Relaxed structures: WS2

One point defect at a time was put into WS2: W vacancy; S interstitial; Ar interstitial. The perfect cell has 24 atoms. Its lattice was held, and the atoms relaxed.

A neutral W vacancy in WS2 (P63/mmc), 24-atom cell, relaxed in r2SCAN+D3(BJ) (VASP):
{"group": "P-6m2", "cell": {"a": 6.338, "c": 12.394}, "sites": [["S", "2h", "1/3", "2/3", 0.1211], ["S", "2i", "2/3", "1/3", 0.374], ["S", "6n", 0.1667, 0.3334, 0.3739], ["S", "6n", 0.3294, 0.1647, 0.126], ["W", "1d", "1/3", "2/3", 0.5], ["W", "3j", 0.158, 0.316, 0], ["W", "3k", 0.3332, 0.1666, 0.5]]}

A neutral S interstitial in WS2 (P63/mmc), 24-atom cell, relaxed in r2SCAN+D3(BJ) (VASP) (doubtful: the cells may differ in a second way, such as a distortion that only some of them made, so their differences needn't come from the stated change):
{"group": "C2/m", "cell": {"a": 10.977, "b": 6.338, "c": 12.394, "beta": 90.0}, "sites": [["S", "2c", 0, 0, 0.5], ["S", "4i", 0.0815, 0.5, 0.3572], ["S", "4i", 0.0816, 0, 0.1049], ["S", "4i", 0.0825, 0, 0.3455], ["S", "4i", 0.0837, 0.5, 0.1047], ["S", "8j", 0.1679, 0.2531, 0.6442], ["S", "8j", 0.1682, 0.2475, 0.8954], ["W", "4i", 0.2489, 0.5, 0.2315], ["W", "4i", 0.2491, 0.5, 0.7726], ["W", "8j", 0.0024, 0.2539, 0.7717]]}

A neutral Ar interstitial in WS2 (P63/mmc), 24-atom cell, relaxed in r2SCAN+D3(BJ) (VASP):
{"group": "P-3m1", "cell": {"a": 6.338, "c": 12.394}, "sites": [["Ar", "1a", 0, 0, 0], ["S", "2d", "1/3", "2/3", 0.1431], ["S", "2d", "1/3", "2/3", 0.3947], ["S", "6i", 0.1635, 0.327, 0.6022], ["S", "6i", 0.1753, 0.3506, 0.8485], ["W", "2d", "1/3", "2/3", 0.7205], ["W", "6i", 0.1672, 0.3345, 0.2708]]}

A neutral Ar interstitial in WS2 (P63/mmc), 24-atom cell, relaxed in rev-vdW-DF2 (VASP):
{"group": "P-3m1", "cell": {"a": 6.34, "c": 12.399}, "sites": [["Ar", "1a", 0, 0, 0], ["S", "2d", "1/3", "2/3", 0.1419], ["S", "2d", "1/3", "2/3", 0.3962], ["S", "6i", 0.1634, 0.3268, 0.6008], ["S", "6i", 0.1756, 0.3512, 0.8494], ["W", "2d", "1/3", "2/3", 0.72], ["W", "6i", 0.1672, 0.3345, 0.2709]]}
